Relaxed structures: CrMoF6

In CrMoF6, one Mo atom in 4 was replaced by V or Bi. All runs used one cell of 32 atoms, in which the atoms and the lattice relaxed.

V substituting for Mo in CrMoF6 (R-3), 1 in 4, spin-polarized, relaxed in HSE06:
{"group": "R-3", "cell": {"a": 10.388, "c": 13.618}, "sites": [["Cr", "3b", 0, 0, 0.5], ["Cr", "9d", 0, 0.5, 0.5], ["F", "18f", 0.0002, 0.3069, 0.7587], ["F", "18f", 0.011, 0.8128, 0.7494], ["F", "18f", 0.0198, 0.8606, 0.4189], ["F", "18f", 0.0395, 0.1691, 0.9171], ["Mo", "9e", 0, 0.5, 0], ["V", "3a", 0, 0, 0]]}

V substituting for Mo in CrMoF6 (R-3), 1 in 4, spin-polarized, relaxed in PBEsol:
{"group": "R-3", "cell": {"a": 10.093, "c": 13.639}, "sites": [["Cr", "3b", 0, 0, 0.5], ["Cr", "9d", 0, 0.5, 0.5], ["F", "18f", 0.0002, 0.6825, 0.7556], ["F", "18f", 0.0075, 0.186, 0.7497], ["F", "18f", 0.0112, 0.1611, 0.418], ["F", "18f", 0.0266, 0.8587, 0.9166], ["Mo", "9e", 0, 0.5, 0], ["V", "3a", 0, 0, 0]]}

V substituting for Mo in CrMoF6 (R-3), 1 in 4, spin-polarized, relaxed in r2SCAN:
{"group": "R-3", "cell": {"a": 10.035, "c": 13.716}, "sites": [["Cr", "3b", 0, 0, 0.5], ["Cr", "9d", 0, 0.5, 0.5], ["F", "18f", 0.0012, 0.6804, 0.7573], ["F", "18f", 0.0071, 0.159, 0.4188], ["F", "18f", 0.0095, 0.184, 0.7508], ["F", "18f", 0.0254, 0.8562, 0.9173], ["Mo", "9e", 0, 0.5, 0], ["V", "3a", 0, 0, 0]]}

V substituting for Mo in CrMoF6 (R-3), 1 in 4, spin-polarized, relaxed in HISS:
{"group": "R-3", "cell": {"a": 10.44, "c": 13.604}, "sites": [["Cr", "3b", 0, 0, 0.5], ["Cr", "9d", 0, 0.5, 0.5], ["F", "18f", 0.0004, 0.3037, 0.2404], ["F", "18f", 0.0117, 0.2017, 0.749], ["F", "18f", 0.0225, 0.1589, 0.419], ["F", "18f", 0.0435, 0.8742, 0.9172], ["Mo", "9e", 0, 0.5, 0], ["V", "3a", 0, 0, 0]]}

Bi substituting for Mo in CrMoF6 (R-3), 1 in 4, spin-polarized, relaxed in HSE06:
{"group": "R-3", "cell": {"a": 10.537, "c": 13.938}, "sites": [["Bi", "3a", 0, 0, 0], ["Cr", "3b", 0, 0, 0.5], ["Cr", "9d", 0, 0.5, 0.5], ["F", "18f", 0.0007, 0.1974, 0.7576], ["F", "18f", 0.0174, 0.7057, 0.7435], ["F", "18f", 0.0188, 0.8387, 0.9054], ["F", "18f", 0.0325, 0.1615, 0.4207], ["Mo", "9e", 0, 0.5, 0]]}

Bi substituting for Mo in CrMoF6 (R-3), 1 in 4, spin-polarized, relaxed in PBEsol:
{"group": "R-3", "cell": {"a": 10.211, "c": 13.975}, "sites": [["Bi", "3a", 0, 0, 0], ["Cr", "3b", 0, 0, 0.5], ["Cr", "9d", 0, 0.5, 0.5], ["F", "18f", 0.0016, 0.8149, 0.7542], ["F", "18f", 0.0075, 0.1799, 0.9045], ["F", "18f", 0.0114, 0.3602, 0.4102], ["F", "18f", 0.021, 0.8578, 0.4198], ["Mo", "9e", 0, 0.5, 0]]}

Bi substituting for Mo in CrMoF6 (R-3), 1 in 4, spin-polarized, relaxed in r2SCAN:
{"group": "R-3", "cell": {"a": 10.132, "c": 14.082}, "sites": [["Bi", "3a", 0, 0, 0], ["Cr", "3b", 0, 0, 0.5], ["Cr", "9d", 0, 0.5, 0.5], ["F", "18f", 0.0034, 0.1847, 0.7551], ["F", "18f", 0.005, 0.8253, 0.9041], ["F", "18f", 0.0068, 0.649, 0.4112], ["F", "18f", 0.0169, 0.1617, 0.4208], ["Mo", "9e", 0, 0.5, 0]]}

Bi substituting for Mo in CrMoF6 (R-3), 1 in 4, spin-polarized, relaxed in HISS:
{"group": "R-3", "cell": {"a": 10.601, "c": 13.919}, "sites": [["Bi", "3a", 0, 0, 0], ["Cr", "3b", 0, 0, 0.5], ["Cr", "9d", 0, 0.5, 0.5], ["F", "18f", 0.0004, 0.201, 0.7583], ["F", "18f", 0.0178, 0.7097, 0.7434], ["F", "18f", 0.0219, 0.8421, 0.9055], ["F", "18f", 0.0369, 0.1613, 0.4208], ["Mo", "9e", 0, 0.5, 0]]}
